Relaxed structures: HfZr2CN2

In HfZr2CN2, every Hf atom was replaced by V, Nb or Ta. Each began in the structure of HfZr2CN2, and the atoms and the lattice relaxed within its symmetry.

HfZr2CN2 (Imm2), relaxed in r2SCAN (our DFT code):
{"group": "Imm2", "cell": {"a": 3.257, "b": 4.599, "c": 9.8}, "sites": [["C", "2a", 0, 0, 0.3301], ["Hf", "2b", 0, 0.5, 0.6695], ["N", "2a", 0, 0, 0.0028], ["N", "2a", 0, 0, 0.6671], ["Zr", "2b", 0, 0.5, 0.3332], ["Zr", "2b", 0, 0.5, 0.9972]]}

HfZr2CN2 (Imm2), relaxed in r2SCAN+rVV10 (our DFT code):
{"group": "Imm2", "cell": {"a": 3.251, "b": 4.59, "c": 9.779}, "sites": [["C", "2a", 0, 0, 0.3301], ["Hf", "2b", 0, 0.5, 0.6693], ["N", "2a", 0, 0, 0.0028], ["N", "2a", 0, 0, 0.6671], ["Zr", "2b", 0, 0.5, 0.3332], ["Zr", "2b", 0, 0.5, 0.9974]]}

HfZr2CN2 (Imm2), relaxed in TM (VASP):
{"group": "Imm2", "cell": {"a": 3.248, "b": 4.585, "c": 9.77}, "sites": [["C", "2a", 0, 0, 0.3299], ["Hf", "2b", 0, 0.5, 0.6691], ["N", "2a", 0, 0, 0.0033], ["N", "2a", 0, 0, 0.667], ["Zr", "2b", 0, 0.5, 0.3333], ["Zr", "2b", 0, 0.5, 0.9974]]}

HfZr2CN2 (Imm2), relaxed in HSE06 (our DFT code):
{"group": "Imm2", "cell": {"a": 3.248, "b": 4.585, "c": 9.753}, "sites": [["C", "2a", 0, 0, 0.331], ["Hf", "2b", 0, 0.5, 0.6693], ["N", "2a", 0, 0, 0.0021], ["N", "2a", 0, 0, 0.6671], ["Zr", "2b", 0, 0.5, 0.3332], ["Zr", "2b", 0, 0.5, 0.9973]]}

VZr2CN2 (Imm2), relaxed in r2SCAN (our DFT code):
{"group": "Imm2", "cell": {"a": 3.169, "b": 4.52, "c": 9.482}, "sites": [["C", "2a", 0, 0, 0.3228], ["N", "2a", 0, 0, 0.0029], ["N", "2a", 0, 0, 0.6672], ["V", "2b", 0, 0.5, 0.6803], ["Zr", "2b", 0, 0.5, 0.3292], ["Zr", "2b", 0, 0.5, 0.9975]]}

VZr2CN2 (Imm2), relaxed in r2SCAN+rVV10 (our DFT code):
{"group": "Imm2", "cell": {"a": 3.163, "b": 4.51, "c": 9.461}, "sites": [["C", "2a", 0, 0, 0.3227], ["N", "2a", 0, 0, 0.0034], ["N", "2a", 0, 0, 0.6672], ["V", "2b", 0, 0.5, 0.6798], ["Zr", "2b", 0, 0.5, 0.3293], ["Zr", "2b", 0, 0.5, 0.9976]]}

VZr2CN2 (Imm2), relaxed in TM (VASP):
{"group": "Imm2", "cell": {"a": 3.162, "b": 4.513, "c": 9.456}, "sites": [["C", "2a", 0, 0, 0.3227], ["N", "2a", 0, 0, 0.0046], ["N", "2a", 0, 0, 0.6672], ["V", "2b", 0, 0.5, 0.6784], ["Zr", "2b", 0, 0.5, 0.3298], ["Zr", "2b", 0, 0.5, 0.9972]]}

VZr2CN2 (Imm2), relaxed in HSE06 (our DFT code):
{"group": "Imm2", "cell": {"a": 3.144, "b": 4.505, "c": 9.419}, "sites": [["C", "2a", 0, 0, 0.3223], ["N", "2a", 0, 0, 0.0039], ["N", "2a", 0, 0, 0.6671], ["V", "2b", 0, 0.5, 0.6805], ["Zr", "2b", 0, 0.5, 0.3284], ["Zr", "2b", 0, 0.5, 0.9979]]}

NbZr2CN2 (Imm2), relaxed in r2SCAN+rVV10 (our DFT code):
{"group": "Imm2", "cell": {"a": 3.224, "b": 4.552, "c": 9.673}, "sites": [["C", "2a", 0, 0, 0.3306], ["N", "2a", 0, 0, 0.6673], ["N", "2a", 0, 0, 0.9999], ["Nb", "2b", 0, 0.5, 0.6756], ["Zr", "2b", 0, 0.5, 0.3306], ["Zr", "2b", 0, 0.5, 0.996]]}

NbZr2CN2 (Imm2), relaxed in TM (VASP):
{"group": "Imm2", "cell": {"a": 3.221, "b": 4.55, "c": 9.666}, "sites": [["C", "2a", 0, 0, 0.3302], ["N", "2a", 0, 0, 0.0006], ["N", "2a", 0, 0, 0.6673], ["Nb", "2b", 0, 0.5, 0.6749], ["Zr", "2b", 0, 0.5, 0.3308], ["Zr", "2b", 0, 0.5, 0.9963]]}

NbZr2CN2 (Imm2), relaxed in HSE06 (our DFT code):
{"group": "Imm2", "cell": {"a": 3.21, "b": 4.531, "c": 9.648}, "sites": [["C", "2a", 0, 0, 0.3309], ["N", "2a", 0, 0, 0.0002], ["N", "2a", 0, 0, 0.6672], ["Nb", "2b", 0, 0.5, 0.6758], ["Zr", "2b", 0, 0.5, 0.3302], ["Zr", "2b", 0, 0.5, 0.9956]]}

TaZr2CN2 (Imm2), relaxed in PBEsol (our DFT code):
{"group": "Imm2", "cell": {"a": 3.196, "b": 4.518, "c": 9.607}, "sites": [["C", "2a", 0, 0, 0.3271], ["N", "2a", 0, 0, 0.0052], ["N", "2a", 0, 0, 0.6668], ["Ta", "2b", 0, 0.5, 0.6729], ["Zr", "2b", 0, 0.5, 0.3322], ["Zr", "2b", 0, 0.5, 0.9959]]}

TaZr2CN2 (Imm2), relaxed in r2SCAN+rVV10 (our DFT code):
{"group": "Imm2", "cell": {"a": 3.213, "b": 4.539, "c": 9.661}, "sites": [["C", "2a", 0, 0, 0.3271], ["N", "2a", 0, 0, 0.0052], ["N", "2a", 0, 0, 0.6666], ["Ta", "2b", 0, 0.5, 0.675], ["Zr", "2b", 0, 0.5, 0.3316], ["Zr", "2b", 0, 0.5, 0.9946]]}

TaZr2CN2 (Imm2), relaxed in TM (VASP):
{"group": "Imm2", "cell": {"a": 3.213, "b": 4.541, "c": 9.661}, "sites": [["C", "2a", 0, 0, 0.3271], ["N", "2a", 0, 0, 0.005], ["N", "2a", 0, 0, 0.6666], ["Ta", "2b", 0, 0.5, 0.6744], ["Zr", "2b", 0, 0.5, 0.3318], ["Zr", "2b", 0, 0.5, 0.995]]}

TaZr2CN2 (Imm2), relaxed in HSE06 (our DFT code):
{"group": "Imm2", "cell": {"a": 3.204, "b": 4.529, "c": 9.64}, "sites": [["C", "2a", 0, 0, 0.328], ["N", "2a", 0, 0, 0.0047], ["N", "2a", 0, 0, 0.6666], ["Ta", "2b", 0, 0.5, 0.6752], ["Zr", "2b", 0, 0.5, 0.3313], ["Zr", "2b", 0, 0.5, 0.9942]]}

NbZr2CN2 (Imm2), held on the lattice of HfZr2CN2, relaxed in r2SCAN (our DFT code):
{"group": "Imm2", "cell": {"a": 3.257, "b": 4.599, "c": 9.799}, "sites": [["C", "2a", 0, 0, 0.3306], ["N", "2a", 0, 0, 0.6677], ["N", "2a", 0, 0, 0.9991], ["Nb", "2b", 0, 0.5, 0.6773], ["Zr", "2b", 0, 0.5, 0.3301], ["Zr", "2b", 0, 0.5, 0.9951]]}

NbZr2CN2 (Imm2), held on the lattice of HfZr2CN2, relaxed in PBEsol (our DFT code):
{"group": "Imm2", "cell": {"a": 3.236, "b": 4.567, "c": 9.724}, "sites": [["C", "2a", 0, 0, 0.3299], ["N", "2a", 0, 0, 0.0004], ["N", "2a", 0, 0, 0.6676], ["Nb", "2b", 0, 0.5, 0.6747], ["Zr", "2b", 0, 0.5, 0.3308], ["Zr", "2b", 0, 0.5, 0.9967]]}

NbZr2CN2 (Imm2), held on the lattice of HfZr2CN2, relaxed in r2SCAN+rVV10 (our DFT code):
{"group": "Imm2", "cell": {"a": 3.251, "b": 4.59, "c": 9.779}, "sites": [["C", "2a", 0, 0, 0.3306], ["N", "2a", 0, 0, 0.6675], ["N", "2a", 0, 0, 0.9994], ["Nb", "2b", 0, 0.5, 0.6768], ["Zr", "2b", 0, 0.5, 0.3302], ["Zr", "2b", 0, 0.5, 0.9955]]}

NbZr2CN2 (Imm2), held on the lattice of HfZr2CN2, relaxed in TM (VASP):
{"group": "Imm2", "cell": {"a": 3.248, "b": 4.585, "c": 9.77}, "sites": [["C", "2a", 0, 0, 0.3302], ["N", "2a", 0, 0, 0.0001], ["N", "2a", 0, 0, 0.6675], ["Nb", "2b", 0, 0.5, 0.6761], ["Zr", "2b", 0, 0.5, 0.3304], ["Zr", "2b", 0, 0.5, 0.9957]]}

NbZr2CN2 (Imm2), held on the lattice of HfZr2CN2, relaxed in HSE06 (our DFT code):
{"group": "Imm2", "cell": {"a": 3.247, "b": 4.585, "c": 9.754}, "sites": [["C", "2a", 0, 0, 0.3308], ["N", "2a", 0, 0, 0.6676], ["N", "2a", 0, 0, 0.9995], ["Nb", "2b", 0, 0.5, 0.6772], ["Zr", "2b", 0, 0.5, 0.3298], ["Zr", "2b", 0, 0.5, 0.995]]}
